Relaxed structures: Li2BaCd2Ge2

In Li2BaCd2Ge2, one Ge atom in 8 was replaced by Ga, In or Pb. All runs used one cell of 28 atoms, in which the atoms and the lattice relaxed.

Ga substituting for Ge in Li2BaCd2Ge2 (R-3m), 1 in 8, relaxed in r2SCAN (VASP):
{"group": "R3m", "cell": {"a": 9.199, "c": 26.321}, "sites": [["Ba", "3a", 0, 0, 0.0005], ["Ba", "9b", 0.0029, 0.5014, 0.9987], ["Cd", "3a", 0, 0, 0.4389], ["Cd", "3a", 0, 0, 0.5612], ["Cd", "9b", 0.0015, 0.5007, 0.5601], ["Cd", "9b", 0.002, 0.501, 0.4376], ["Ga", "3a", 0, 0, 0.7553], ["Ge", "3a", 0, 0, 0.2462], ["Ge", "9b", 0.0007, 0.5003, 0.7529], ["Ge", "9b", 0.0012, 0.5006, 0.2483], ["Li", "3a", 0, 0, 0.1427], ["Li", "3a", 0, 0, 0.8604], ["Li", "9b", 0.0007, 0.5003, 0.1437], ["Li", "9b", 0.1667, 0.3335, 0.1903]]}

Ga substituting for Ge in Li2BaCd2Ge2 (R-3m), 1 in 8, relaxed in PBEsol (VASP):
{"group": "R3m", "cell": {"a": 9.111, "c": 25.839}, "sites": [["Ba", "3a", 0, 0, 0.9994], ["Ba", "9b", 0.1684, 0.3369, 0.3347], ["Cd", "3a", 0, 0, 0.4393], ["Cd", "3a", 0, 0, 0.5602], ["Cd", "9b", 0.167, 0.334, 0.8947], ["Cd", "9b", 0.1673, 0.3346, 0.7743], ["Ga", "3a", 0, 0, 0.2468], ["Ge", "3a", 0, 0, 0.7519], ["Ge", "9b", 0.1667, 0.3334, 0.5824], ["Ge", "9b", 0.1671, 0.3341, 0.0832], ["Li", "3a", 0, 0, 0.1402], ["Li", "3a", 0, 0, 0.8571], ["Li", "9b", 0.0008, 0.5004, 0.1433], ["Li", "9b", 0.1674, 0.3348, 0.189]]}

In substituting for Ge in Li2BaCd2Ge2 (R-3m), 1 in 8, relaxed in r2SCAN (VASP):
{"group": "R3m", "cell": {"a": 9.25, "c": 26.406}, "sites": [["Ba", "3a", 0, 0, 0.0002], ["Ba", "9b", 0.007, 0.5035, 0.9971], ["Cd", "3a", 0, 0, 0.44], ["Cd", "3a", 0, 0, 0.5616], ["Cd", "9b", 0.0018, 0.5009, 0.5594], ["Cd", "9b", 0.1716, 0.3432, 0.7717], ["Ge", "3a", 0, 0, 0.2455], ["Ge", "9b", 0.0011, 0.5005, 0.2487], ["Ge", "9b", 0.1673, 0.3346, 0.0855], ["In", "3a", 0, 0, 0.7544], ["Li", "3a", 0, 0, 0.1433], ["Li", "3a", 0, 0, 0.8633], ["Li", "9b", 0.0006, 0.5003, 0.1447], ["Li", "9b", 0.1672, 0.3343, 0.1901]]}

In substituting for Ge in Li2BaCd2Ge2 (R-3m), 1 in 8, relaxed in PBEsol (VASP):
{"group": "R3m", "cell": {"a": 9.163, "c": 25.926}, "sites": [["Ba", "3a", 0, 0, 0.9995], ["Ba", "9b", 0.1706, 0.3411, 0.3363], ["Cd", "3a", 0, 0, 0.4387], ["Cd", "3a", 0, 0, 0.5594], ["Cd", "9b", 0.011, 0.5055, 0.5605], ["Cd", "9b", 0.1674, 0.3347, 0.7746], ["Ge", "3a", 0, 0, 0.7523], ["Ge", "9b", 0.002, 0.501, 0.2498], ["Ge", "9b", 0.167, 0.334, 0.083], ["In", "3a", 0, 0, 0.2475], ["Li", "3a", 0, 0, 0.137], ["Li", "3a", 0, 0, 0.8554], ["Li", "9b", 0.0016, 0.5008, 0.1438], ["Li", "9b", 0.1678, 0.3355, 0.1887]]}

Pb substituting for Ge in Li2BaCd2Ge2 (R-3m), 1 in 8, relaxed in r2SCAN (VASP):
{"group": "R3m", "cell": {"a": 9.272, "c": 26.384}, "sites": [["Ba", "3a", 0, 0, 0.9999], ["Ba", "9b", 0.007, 0.5035, 0.9978], ["Cd", "3a", 0, 0, 0.4395], ["Cd", "3a", 0, 0, 0.5629], ["Cd", "9b", 0.0007, 0.5003, 0.5611], ["Cd", "9b", 0.1738, 0.3476, 0.773], ["Ge", "3a", 0, 0, 0.2471], ["Ge", "9b", 0.1667, 0.3335, 0.5811], ["Ge", "9b", 0.1675, 0.3349, 0.0856], ["Li", "3a", 0, 0, 0.1451], ["Li", "3a", 0, 0, 0.8605], ["Li", "9b", 0.0007, 0.5004, 0.143], ["Li", "9b", 0.1673, 0.3345, 0.1902], ["Pb", "3a", 0, 0, 0.7495]]}

Pb substituting for Ge in Li2BaCd2Ge2 (R-3m), 1 in 8, relaxed in PBEsol (VASP):
{"group": "R3m", "cell": {"a": 9.183, "c": 25.924}, "sites": [["Ba", "3a", 0, 0, 0.0001], ["Ba", "9b", 0.0084, 0.5042, 0.9977], ["Cd", "3a", 0, 0, 0.4407], ["Cd", "3a", 0, 0, 0.5622], ["Cd", "9b", 0.0008, 0.5004, 0.5601], ["Cd", "9b", 0.1738, 0.3476, 0.7741], ["Ge", "3a", 0, 0, 0.2484], ["Ge", "9b", 0.1667, 0.3335, 0.583], ["Ge", "9b", 0.1677, 0.3353, 0.0838], ["Li", "3a", 0, 0, 0.1452], ["Li", "3a", 0, 0, 0.8599], ["Li", "9b", 0.0007, 0.5003, 0.1437], ["Li", "9b", 0.1675, 0.3351, 0.1896], ["Pb", "3a", 0, 0, 0.7475]]}
